Rb3Cd2Cl7 (I4/mmm)

The starting structure is a calculated one from the Materials Cloud three-dimensional crystals database, as copied in the data set Massive Atomic Diversity.

HSE06: hybrid DFT (our DFT code), gave the structure
r2SCAN: meta-GGA DFT (our DFT code), relaxed for itself
HISS+SOC: hybrid DFT (our DFT code), at the HSE06 geometry

Computing times, on virtual CPUs of a shared AMD EPYC server
Method | k-points | One run
HSE06 (our DFT code) | 5×5×5 | 45 s on 8 CPUs
HSE06 (VASP) | 3×3×3 | not given
r2SCAN (our DFT code) | 5×5×5 | 56 s on 1 CPU
r2SCAN+D4 (our DFT code) | 5×5×5 | 29 s on 1 CPU
HISS+SOC (our DFT code) | 3×3×3 | 3.6 min on 6 CPUs
One run is the wall time to compute the 12-atom cell from scratch, at fixed geometry with those k-points, plus any analysis of its bands, orbitals and charges, which differs between methods. Semilocal runs correct the energies, forces and stresses of HSE06 (VASP) and HISS+SOC (our DFT code) for a coarse k-mesh, and a single run's time leaves them out.

HISS is a doubly range-separated hybrid on PBE, with exact exchange only at middle range.

Method | Band gap (eV) | Formation energy (eV/atom) | Volume per atom (Å³) | Harmonic-mean electron mass (m_e)
HSE06 | 3.85 | −1.686 | 30.68 | n/a
r2SCAN | 3.20 | −1.844 | 30.11 | 0.447
HISS+SOC | 4.53 | n/a | n/a | 0.437

In HSE06 the gap is indirect; the conduction edge is mainly Cd s. Local-orbital LDA in the program SIESTA disagrees on the volume per atom, giving 27.86 Å³.

At 0 K, PBEsol in our DFT code finds no imaginary vibration at the zone centre, though the machine-learned potential SevenNet-l3i5 finds it unstable, with imaginary vibration in a supercell of 48 atoms (down to 37i cm⁻¹).

{"space_group": "I4/mmm (No. 139)", "abc_angstrom": [5.26, 5.26, 26.606], "angles": [90, 90, 90], "sites": [["Cl", "2b", 0, 0, 0.5], ["Cl", "4e", 0, 0, 0.304], ["Cl", "8g", 0, 0.5, 0.0956], ["Rb", "2a", 0, 0, 0], ["Rb", "4e", 0, 0, 0.1806], ["Cd", "4e", 0, 0, 0.4004]]}

Cd has 6 Cl at 2.56 to 2.65 Å.